Relaxed structures: FeCo4

Films of FeCo4 with (110) faces were cut to different thicknesses. Each has the bulk's composition, and bare surfaces. Indices refer to the conventional cell of the ordered crystal (I4/m). On the cubic axes of the simpler crystal in which Fe and Co aren't told apart, (110) is of the type {310}. The in-plane lattice was held at the bulk's, and all atoms relaxed.

FeCo4 (I4/m), spin-polarized, relaxed in PBEsol:
{"group": "I4/m", "cell": {"a": 6.239, "c": 2.758}, "sites": [["Co", "8h", 0.0966, 0.7045, 0.5], ["Fe", "2a", 0, 0, 0]]}

The (110) surface of FeCo4 (I4/m), 4.4 Å film, spin-polarized, relaxed in PBEsol:
5
Lattice="2.7577 0 0 -1.3789 4.4115 0 0 0 16.4592" pbc="T T F"
Co 1.379 3.568 6.594
Co 0 1.779 7.34
Fe 1.379 0 8.23
Co 1.379 2.633 9.119
Co 0 0.844 9.865

The (110) surface of FeCo4 (I4/m), 4.4 Å film, spin-polarized, relaxed in r2SCAN:
5
Lattice="2.8062 0 0 -1.4031 4.4547 0 0 0 16.4592" pbc="T T F"
Co 1.403 3.614 6.568
Co 0 1.802 7.31
Fe 1.403 0 8.23
Co 1.403 2.653 9.15
Co 0 0.841 9.891

The (110) surface of FeCo4 (I4/m), 8.8 Å film, spin-polarized, relaxed in PBEsol:
10
Lattice="2.7577 0 0 -1.3789 4.4115 0 0 0 20.8707" pbc="T T F"
Co 1.379 3.6 6.674
Co 0 1.686 7.168
Fe 1.379 0.097 8.31
Co 1.379 2.618 8.952
Co 0 0.971 10.102
Co 0 3.441 10.769
Co 1.379 1.793 11.919
Fe 1.379 4.315 12.56
Co 0 2.726 13.702
Co 1.379 0.812 14.197

The (110) surface of FeCo4 (I4/m), 8.8 Å film, spin-polarized, relaxed in r2SCAN:
10
Lattice="2.8062 0 0 -1.4031 4.4547 0 0 0 20.8707" pbc="T T F"
Co 1.403 3.622 6.543
Co 0 1.817 7.306
Fe 1.403 0.011 8.192
Co 1.403 2.653 9.088
Co 0 0.885 10.006
Co 0 3.569 10.864
Co 1.403 1.801 11.783
Fe 1.403 4.444 12.679
Co 0 2.637 13.565
Co 1.403 0.833 14.328

The (110) surface of FeCo4 (I4/m), 13.2 Å film, spin-polarized, relaxed in PBEsol:
15
Lattice="2.7577 0 0 -1.3789 4.4115 0 0 0 25.2822" pbc="T T F"
Co 1.379 3.629 6.598
Co 0 1.785 7.286
Fe 1.379 0.066 8.222
Co 1.379 2.688 9.065
Co 0 0.907 9.984
Co 0 3.533 10.889
Co 1.379 1.73 11.772
Fe 0 0 12.641
Co 0 2.682 13.51
Co 1.379 0.878 14.393
Co 1.379 3.504 15.298
Co 0 1.724 16.217
Fe 0 4.345 17.06
Co 1.379 2.627 17.996
Co 0 0.783 18.684
